Relaxed structures: WTiMo2Se8

One point defect at a time was put into WTiMo2Se8: Se vacancy (next to 2 Mo and 1 Ti); Mo vacancy (site 2 of 2); Mo interstitial. The perfect cell has 24 atoms. Its lattice was held, and the atoms relaxed.

WTiMo2Se8 (Pmm2), relaxed in r2SCAN+rVV10:
{"group": "Pmm2", "cell": {"a": 3.335, "b": 12.947, "c": 5.813}, "sites": [["Mo", "1b", 0, 0.5, 0.3323], ["Mo", "1c", 0.5, 0, 0.1598], ["Se", "2g", 0, 0.1248, 0.331], ["Se", "2g", 0, 0.3732, 0.6667], ["Se", "2h", 0.5, 0.1293, 0.8319], ["Se", "2h", 0.5, 0.3728, 0.166], ["Ti", "1a", 0, 0, 0.682], ["W", "1d", 0.5, 0.5, 0.8347]]}

WTiMo2Se8 (Pmm2), relaxed in rVV10:
{"group": "Pmm2", "cell": {"a": 3.384, "b": 12.994, "c": 5.898}, "sites": [["Mo", "1b", 0, 0.5, 0.3326], ["Mo", "1c", 0.5, 0, 0.1611], ["Se", "2g", 0, 0.1268, 0.3312], ["Se", "2g", 0, 0.3713, 0.667], ["Se", "2h", 0.5, 0.1305, 0.8313], ["Se", "2h", 0.5, 0.3709, 0.1665], ["Ti", "1a", 0, 0, 0.6792], ["W", "1d", 0.5, 0.5, 0.8351]]}

A neutral Se vacancy (next to 2 Mo and 1 Ti) in WTiMo2Se8 (Pmm2), 24-atom cell, relaxed in r2SCAN+rVV10:
23
Lattice="-6.6692 0 0 3.3346 0 5.8131 0 12.9473 0" pbc="T T T"
Se -4.976 1.764 0.946
Se -1.693 1.764 0.946
W -5.003 6.484 0.963
W -1.666 6.484 0.963
Se -4.984 11.273 1.027
Se -1.686 11.273 1.027
Ti 0 0.079 1.596
Ti -3.335 0.028 1.928
Se -3.335 4.845 1.94
Se 0 4.841 1.944
Se -3.335 8.125 1.941
Se 0 8.129 1.94
Se 0 1.144 3.832
Se -3.335 1.696 3.867
Mo -3.335 6.484 3.886
Mo 0 6.488 3.884
Se -3.335 11.292 3.893
Se -1.663 4.838 4.848
Se 1.663 4.838 4.848
Se -1.667 8.134 4.852
Se 1.667 8.134 4.852
Mo -1.844 0.016 4.974
Mo 1.844 0.016 4.974

A neutral Se vacancy (next to 2 Mo and 1 Ti) in WTiMo2Se8 (Pmm2), 24-atom cell, relaxed in rVV10:
23
Lattice="-6.7675 0 0 3.3837 0 5.8982 0 12.9944 0" pbc="T T T"
Se -5.05 1.791 0.958
Se -1.717 1.791 0.958
W -5.078 6.511 0.981
W -1.69 6.511 0.981
Se -5.058 11.287 1.037
Se -1.709 11.287 1.037
Ti 0 0.075 1.611
Ti -3.384 0.026 1.952
Se -3.384 4.843 1.975
Se 0 4.837 1.979
Se -3.384 8.181 1.975
Se 0 8.188 1.975
Se 0 1.138 3.882
Se -3.384 1.726 3.908
Mo -3.384 6.511 3.949
Mo 0 6.516 3.946
Se -3.384 11.302 3.936
Se -1.687 4.834 4.923
Se 1.687 4.834 4.923
Se -1.692 8.192 4.927
Se 1.692 8.192 4.927
Mo -1.878 0.012 5.048
Mo 1.878 0.012 5.048

A neutral Mo vacancy (site 2 of 2) in WTiMo2Se8 (Pmm2), 24-atom cell, relaxed in r2SCAN+rVV10:
23
Lattice="-6.6692 0 0 3.3346 0 5.8131 0 12.9473 0" pbc="T T T"
W -5.068 6.45 0.858
Se -5.022 1.686 0.991
Se -1.684 1.701 0.99
W -1.685 6.381 0.979
Se -5.019 11.292 0.989
Se -1.698 11.308 0.998
Se -0.032 8.245 1.533
Ti -3.355 0.024 1.865
Ti -0.02 0.017 1.866
Se -3.427 4.833 2
Se -3.376 8.038 1.97
Se -0.084 5.018 2.162
Se -3.357 1.628 3.902
Se -0.017 1.635 3.901
Se -3.351 11.347 3.903
Se -0.016 11.342 3.898
Mo -3.284 6.464 3.986
Se -1.347 7.843 4.68
Mo -1.68 0.019 4.895
Mo 1.641 0.016 4.897
Se 1.506 4.947 4.866
Se -1.955 4.597 5.031
Se 1.974 8.225 5.069

A neutral Mo vacancy (site 2 of 2) in WTiMo2Se8 (Pmm2), 24-atom cell, relaxed in rVV10:
23
Lattice="-6.7675 0 0 3.3837 0 5.8982 0 12.9944 0" pbc="T T T"
W -5.145 6.497 0.883
Se -5.095 1.701 1.007
Se -1.709 1.718 1.005
W -1.696 6.417 0.989
Se -5.094 11.313 1.005
Se -1.724 11.329 1.014
Se -0.005 8.287 1.636
Ti -3.404 0.018 1.91
Ti -0.021 0.012 1.912
Se -3.469 4.847 2.026
Se -3.408 8.11 1.988
Se -0.082 4.991 2.178
Se -3.406 1.653 3.956
Se -0.018 1.664 3.954
Mo -3.338 6.511 4.041
Se -0.018 11.348 3.952
Se -3.401 11.354 3.958
Se -1.372 7.91 4.749
Se 1.537 4.94 4.935
Mo -1.703 0.011 4.955
Mo 1.663 0.01 4.957
Se -1.991 4.6 5.107
Se 1.95 8.263 5.084

A neutral Mo interstitial in WTiMo2Se8 (Pmm2), 24-atom cell, relaxed in r2SCAN+rVV10:
25
Lattice="-6.6692 0 0 3.3346 0 5.8131 0 12.9473 0" pbc="T T T"
Se -1.561 1.628 0.919
Se -4.936 1.979 0.927
W -4.918 6.474 0.925
W -1.584 6.474 0.924
Se -4.936 10.968 0.927
Se -1.561 11.319 0.919
Ti -3.631 0 1.539
Mo 0.345 0 1.733
Se -3.246 4.836 1.906
Se 0.08 4.836 1.906
Se -3.246 8.111 1.906
Se 0.08 8.111 1.906
Ti -1.819 0 2.901
Se 0.068 1.608 3.793
Mo -3.256 6.474 3.85
Mo 0.085 6.474 3.848
Se 0.068 11.339 3.793
Se -3.291 1.697 3.878
Se -3.291 11.25 3.878
Mo 1.712 0 4.798
Se -1.584 4.833 4.807
Se 1.747 4.823 4.815
Se -1.584 8.115 4.807
Se 1.747 8.124 4.815
Mo -1.503 0 5.202

A neutral Mo interstitial in WTiMo2Se8 (Pmm2), 24-atom cell, relaxed in rVV10:
25
Lattice="-6.7675 0 0 3.3837 0 5.8982 0 12.9944 0" pbc="T T T"
Se -1.589 1.657 0.935
Se -5.01 2.013 0.941
W -4.989 6.497 0.939
W -1.606 6.497 0.937
Se -5.01 10.982 0.941
Se -1.589 11.338 0.935
Ti -3.687 0 1.555
Mo 0.349 0 1.754
Se -3.291 4.83 1.937
Se 0.082 4.83 1.936
Se -3.291 8.164 1.937
Se 0.082 8.164 1.936
Ti -1.846 0 2.946
Se 0.069 1.637 3.848
Se 0.069 11.357 3.848
Se -3.342 1.725 3.927
Mo -3.303 6.497 3.908
Mo 0.088 6.497 3.906
Se -3.342 11.269 3.927
Mo 1.738 0 4.871
Se -1.605 4.827 4.876
Se 1.774 4.815 4.886
Se -1.605 8.167 4.876
Se 1.774 8.179 4.886
Mo -1.522 0 5.283
